Relaxed structures: PdPtSTe

Sheets with different numbers of (0001) layers were taken from layered PdPtSTe, stacked as in the bulk. Indices refer to the conventional cell of the ordered crystal (R3m). Each sheet stands free in vacuum, and its atoms and in-plane lattice relaxed.

PdPtSTe (R3m), relaxed in r2SCAN+D3(BJ) (VASP):
{"group": "R3m", "cell": {"a": 3.802, "c": 18.96}, "sites": [["Pd", "3a", 0, 0, 0.6195], ["Pt", "3a", 0, 0, 0.3686], ["S", "3a", 0, 0, 0.906], ["Te", "3a", 0, 0, 0.1059]]}

PdPtSTe (R3m), relaxed in rev-vdW-DF2 (Quantum ESPRESSO):
{"group": "R3m", "cell": {"a": 3.824, "c": 19.019}, "sites": [["Pd", "3a", 0, 0, 0.6196], ["Pt", "3a", 0, 0, 0.3683], ["S", "3a", 0, 0, 0.9054], ["Te", "3a", 0, 0, 0.1067]]}

A sheet of PdPtSTe (R3m), 1 layer, relaxed in r2SCAN+D3(BJ) (VASP):
4
Lattice="3.7883 0 0 -1.8941 3.2808 0 0 0 16.8301" pbc="T T F"
Te 0 0 6.501
Pt 0 2.187 7.883
Pd 1.894 1.094 9.469
S 0 0 10.278

A sheet of PdPtSTe (R3m), 1 layer, relaxed in rev-vdW-DF2 (Quantum ESPRESSO):
4
Lattice="3.8117 0 0 -1.9059 3.3011 0 0 0 16.8301" pbc="T T F"
Te 0 0 6.494
Pt 0 2.201 7.892
Pd 1.906 1.1 9.467
S 0 0 10.278

A sheet of PdPtSTe (R3m), 2 layers, relaxed in r2SCAN+D3(BJ) (VASP):
8
Lattice="3.7937 0 0 -1.8968 3.2854 0 0 0 23.171" pbc="T T F"
Te 0 0 6.541
Pt 0 2.19 7.895
Pd 1.897 1.095 9.448
S 0 0 10.373
Te 0 2.19 12.816
Pt 1.897 1.095 14.185
Pd 0 0 15.782
S 0 2.19 16.584

A sheet of PdPtSTe (R3m), 2 layers, relaxed in rev-vdW-DF2 (Quantum ESPRESSO):
8
Lattice="3.8164 0 0 -1.9082 3.3051 0 0 0 23.171" pbc="T T F"
Te 0 0 6.525
Pt 0 2.203 7.894
Pd 1.908 1.102 9.441
S 0 0 10.378
Te 0 2.203 12.809
Pt 1.908 1.102 14.198
Pd 0 0 15.786
S 0 2.203 16.594

A sheet of PdPtSTe (R3m), 3 layers, relaxed in r2SCAN+D3(BJ) (VASP):
12
Lattice="3.7978 0 0 -1.8989 3.289 0 0 0 29.5119" pbc="T T F"
Te 0 0 6.54
Pt 0 2.193 7.89
Pd 1.899 1.096 9.445
S 0 0 10.351
Te 0 2.193 12.861
Pt 1.899 1.096 14.205
Pd 0 0 15.775
S 0 2.193 16.666
Te 1.899 1.096 19.168
Pt 0 0 20.529
Pd 0 2.193 22.127
S 1.899 1.096 22.924

A sheet of PdPtSTe (R3m), 3 layers, relaxed in rev-vdW-DF2 (Quantum ESPRESSO):
12
Lattice="3.8201 0 0 -1.91 3.3083 0 0 0 29.5119" pbc="T T F"
Te 0 0 6.506
Pt 0 2.206 7.872
Pd 1.91 1.103 9.42
S 0 0 10.34
Te 0 2.206 12.844
Pt 1.91 1.103 14.211
Pd 0 0 15.776
S 0 2.206 16.683
Te 1.91 1.103 19.175
Pt 0 0 20.559
Pd 0 2.206 22.147
S 1.91 1.103 22.948
